Pt2NiGa (P4/mmm)

The starting structure is a calculated one from the Open Quantum Materials Database.

Structure relaxed by r2SCAN in the program VASP. Relaxed separately: PBEsol (VASP), the machine-learned potential PET-OMat-S and SCAN (VASP).

Computing times, on virtual CPUs of a shared Intel Xeon server
Method | k-points | One run
r2SCAN (VASP) | 9×9×10 | not given
r2SCAN (GPAW) | 9×9×10 | 2.7 min on 8 CPUs
PBEsol (VASP) | 9×9×10 | not given
r2SCAN+SOC (VASP) | 9×9×10 | not given
MS-B86bl (VASP) | 9×9×10 | not given
SCAN (VASP) | 9×9×10 | not given
RPA@PBEsol (VASP) | n/a | not given
PET-OMat-S | n/a | under 1 s on 1 CPU
PBEsol+DMFT (w2dynamics) | 18×16×16 | not given
One run is the wall time to compute the 4-atom cell from scratch, at fixed geometry with those k-points, plus any analysis of its bands, orbitals and charges, which differs between methods. The RPA's time for a cell covers about twenty starts of its program, on the primitive cell and several k-meshes, which count as one run. DMFT's k-points and times are for primitive cells, which can have fewer atoms, and one run covers its bands and all the iterations of its loop.

r2SCAN tends to overstate a metal's moments. The density of states is a broadened average over interpolated bands, and can be 20% or more from the value at the Fermi level itself. Bulk Pt2NiGa was computed with parallel spins. At its relaxed geometry under PBEsol, the lower of two antiparallel starts ends within 15 meV per magnetic atom, so the true order is left open. That test may not hold for r2SCAN, which finds much larger moments.

Formation energy (eV/atom): r2SCAN gives −0.474, PBEsol gives −0.453, PET-OMat-S gives −0.434
Spin moment per atom (μB): r2SCAN gives 0.22, PBEsol gives 0.00, SCAN gives 0.22
Volume per atom (Å³): r2SCAN gives 13.77, PBEsol gives 13.52, PET-OMat-S gives 14.08, SCAN gives 13.32
Bulk modulus (GPa): r2SCAN gives 224, PBEsol gives 232, PET-OMat-S gives 196
Density of states at E_F (states/eV per atom): r2SCAN gives 0.47, PBEsol gives 0.93, SCAN gives 0.40
Shear modulus (GPa): r2SCAN gives 92, PBEsol gives 88, PET-OMat-S gives 71
Debye temperature from elasticity (K): r2SCAN gives 338, PBEsol gives 330, PET-OMat-S gives 299
Highest phonon at Γ (cm⁻¹): PBEsol gives 234, PET-OMat-S gives 222

It has no band gap in r2SCAN, and the states at the Fermi level are mainly Ni d and Pt d. Dynamical mean-field theory (PBEsol+DMFT in w2dynamics; U = 8.5 eV and J = 0.93 eV on Ni d) describes the paramagnet at 600 K. Such results depend on U and J. The paramagnet is a Fermi liquid. It has a mass enhancement of 1.8 and no large unscreened d moment.

At 0 K, PBEsol finds no imaginary vibration at the zone centre, though PET-OMat-S finds a vibration that is very soft or unstable. The RPA's numerical error is about 5 meV per atom in a crystal with a clear gap and 15 in one without (40 in a magnetic metal), or at times three times that, so it doesn't resolve smaller differences. Its formation energies count from magnetic elements whose own energies can be 0.1 to 0.2 eV per atom off. In RPA@PBEsol (VASP), at the r2SCAN geometry and so with some strain energy, this crystal's formation energy from the elements is −0.491 eV/atom.

Tetragonal, P4/mmm (No. 123), with a = 3.899 Å, c = 3.623 Å
Ni 1a (0, 0, 0)
Ga 1c (1/2, 1/2, 0)
Pt 2e (0, 1/2, 1/2)